Relaxed structures: MgCdZn2O4

In MgCdZn2O4, one Cd atom in 5 was replaced by Ga or Hg. All runs used one cell of 40 atoms, in which the atoms and the lattice relaxed.

Ga substituting for Cd in MgCdZn2O4 (I-4m2), 1 in 5, relaxed in r2SCAN:
{"group": "I-4", "cell": {"a": 9.807, "c": 8.706}, "sites": [["Cd", "8g", 0.1069, 0.8027, 0.7504], ["Ga", "2c", 0, 0.5, 0.25], ["Mg", "2a", 0, 0, 0], ["Mg", "8g", 0.0976, 0.302, 0.4996], ["O", "4e", 0, 0, 0.2459], ["O", "4f", 0, 0.5, 0.01], ["O", "8g", 0.0897, 0.3181, 0.254], ["O", "8g", 0.0953, 0.3062, 0.7448], ["O", "8g", 0.103, 0.8017, 0.0166], ["O", "8g", 0.1033, 0.8016, 0.4844], ["Zn", "2b", 0, 0, 0.5], ["Zn", "2d", 0, 0.5, 0.75], ["Zn", "8g", 0.0986, 0.3006, 0.9986], ["Zn", "8g", 0.1006, 0.8005, 0.2505]]}

Ga substituting for Cd in MgCdZn2O4 (I-4m2), 1 in 5, relaxed in PBEsol:
{"group": "I-4", "cell": {"a": 9.805, "c": 8.692}, "sites": [["Cd", "8g", 0.1066, 0.8026, 0.7504], ["Ga", "2c", 0, 0.5, 0.25], ["Mg", "2a", 0, 0, 0], ["Mg", "8g", 0.0978, 0.3016, 0.4997], ["O", "4e", 0, 0, 0.2473], ["O", "4f", 0, 0.5, 0.0101], ["O", "8g", 0.0898, 0.3175, 0.2527], ["O", "8g", 0.0953, 0.3066, 0.7463], ["O", "8g", 0.1033, 0.8016, 0.4842], ["O", "8g", 0.1034, 0.8018, 0.0167], ["Zn", "2b", 0, 0, 0.5], ["Zn", "2d", 0, 0.5, 0.75], ["Zn", "8g", 0.0987, 0.3006, 0.9987], ["Zn", "8g", 0.1007, 0.8003, 0.2504]]}

Hg substituting for Cd in MgCdZn2O4 (I-4m2), 1 in 5, relaxed in r2SCAN:
{"group": "I-4", "cell": {"a": 9.921, "c": 8.69}, "sites": [["Cd", "8g", 0.0979, 0.7991, 0.7501], ["Hg", "2c", 0, 0.5, 0.25], ["Mg", "2a", 0, 0, 0], ["Mg", "8g", 0.1006, 0.3, 0.5002], ["O", "4e", 0, 0, 0.2495], ["O", "4f", 0, 0.5, 0.5245], ["O", "8g", 0.0975, 0.799, 0.0165], ["O", "8g", 0.0995, 0.7985, 0.4837], ["O", "8g", 0.1018, 0.2963, 0.2521], ["O", "8g", 0.1023, 0.2973, 0.7482], ["Zn", "2b", 0, 0, 0.5], ["Zn", "2d", 0, 0.5, 0.75], ["Zn", "8g", 0.1, 0.8006, 0.2501], ["Zn", "8g", 0.1006, 0.2997, 0.9995]]}

Hg substituting for Cd in MgCdZn2O4 (I-4m2), 1 in 5, relaxed in PBEsol:
{"group": "I-4", "cell": {"a": 9.909, "c": 8.684}, "sites": [["Cd", "8g", 0.0978, 0.7991, 0.7501], ["Hg", "2c", 0, 0.5, 0.25], ["Mg", "2a", 0, 0, 0], ["Mg", "8g", 0.1006, 0.3001, 0.5001], ["O", "4e", 0, 0, 0.2508], ["O", "4f", 0, 0.5, 0.5248], ["O", "8g", 0.0973, 0.7989, 0.0165], ["O", "8g", 0.0995, 0.7984, 0.4837], ["O", "8g", 0.1017, 0.2964, 0.2509], ["O", "8g", 0.1026, 0.297, 0.7493], ["Zn", "2b", 0, 0, 0.5], ["Zn", "2d", 0, 0.5, 0.75], ["Zn", "8g", 0.1, 0.8005, 0.2502], ["Zn", "8g", 0.1005, 0.2997, 0.9996]]}
